Relaxed structures: FeIr2Pd

Films of FeIr2Pd with (11-20) faces were cut to different thicknesses. Each has the bulk's composition, and bare surfaces. The in-plane lattice was held at the bulk's, and all atoms relaxed.

The (11-20) surface of FeIr2Pd (R-3m), 4.0 Å film, spin-polarized, relaxed in PBEsol:
12
Lattice="8.7785 0.0037 0 -0.8214 4.5723 0 0 0 15.684" pbc="T T F"
Pd 4.389 0.002 6.455
Ir 1.867 1.187 6.621
Ir 6.09 3.39 6.621
Fe -0.411 2.286 6.682
Fe 0 0 7.842
Ir 6.475 1.109 7.842
Pd 3.979 2.288 7.842
Ir 1.482 3.467 7.842
Fe -0.411 2.286 9.002
Ir 1.867 1.187 9.063
Ir 6.09 3.39 9.063
Pd 4.389 0.002 9.229

The (11-20) surface of FeIr2Pd (R-3m), 5.4 Å film, spin-polarized, relaxed in PBEsol:
16
Lattice="8.7785 0.0037 0 -0.8214 4.5723 0 0 0 17.026" pbc="T T F"
Pd 4.389 0.002 6.408
Ir 1.83 1.176 6.738
Fe -0.411 2.286 6.688
Ir 6.127 3.4 6.738
Ir 6.46 1.097 7.657
Ir 1.497 3.479 7.657
Pd 3.979 2.288 7.792
Fe 0 0 7.866
Pd 4.389 0.002 9.234
Fe -0.411 2.286 9.16
Ir 1.908 1.193 9.369
Ir 6.049 3.383 9.369
Fe 0 0 10.338
Ir 6.538 1.114 10.288
Ir 1.419 3.463 10.288
Pd 3.979 2.288 10.618

The (11-20) surface of FeIr2Pd (R-3m), 6.7 Å film, spin-polarized, relaxed in PBEsol:
20
Lattice="8.7785 0.0037 0 -0.8214 4.5723 0 0 0 18.3679" pbc="T T F"
Pd 4.389 0.002 6.428
Ir 1.852 1.152 6.653
Fe -0.411 2.286 6.675
Ir 6.105 3.424 6.653
Fe 0 0 7.834
Ir 6.488 1.141 7.782
Pd 3.979 2.288 7.753
Ir 1.469 3.435 7.782
Pd 4.389 0.002 9.184
Ir 1.867 1.139 9.184
Fe -0.411 2.286 9.184
Ir 6.09 3.437 9.184
Fe 0 0 10.534
Ir 6.488 1.141 10.586
Pd 3.979 2.288 10.615
Ir 1.469 3.435 10.586
Ir 1.852 1.152 11.715
Fe -0.411 2.286 11.693
Ir 6.105 3.424 11.715
Pd 4.389 0.002 11.94

The (11-20) surface of FeIr2Pd (R-3m), 8.1 Å film, spin-polarized, relaxed in PBEsol:
24
Lattice="8.7785 0.0037 0 -0.8214 4.5723 0 0 0 19.7099" pbc="T T F"
Pd 4.389 0.002 6.422
Ir 1.857 1.145 6.657
Fe -0.411 2.286 6.686
Ir 6.1 3.431 6.657
Pd 3.979 2.288 7.733
Fe 0 0 7.838
Ir 6.485 1.155 7.837
Ir 1.472 3.421 7.837
Pd 4.389 0.002 9.174
Ir 1.855 1.132 9.194
Fe -0.411 2.286 9.186
Ir 6.102 3.444 9.194
Fe 0 0 10.524
Ir 6.513 1.158 10.516
Pd 3.979 2.288 10.536
Ir 1.444 3.418 10.516
Ir 1.883 1.135 11.873
Fe -0.411 2.286 11.872
Ir 6.074 3.441 11.873
Pd 4.389 0.002 11.977
Fe 0 0 13.024
Ir 6.511 1.145 13.053
Ir 1.446 3.431 13.053
Pd 3.979 2.288 13.288
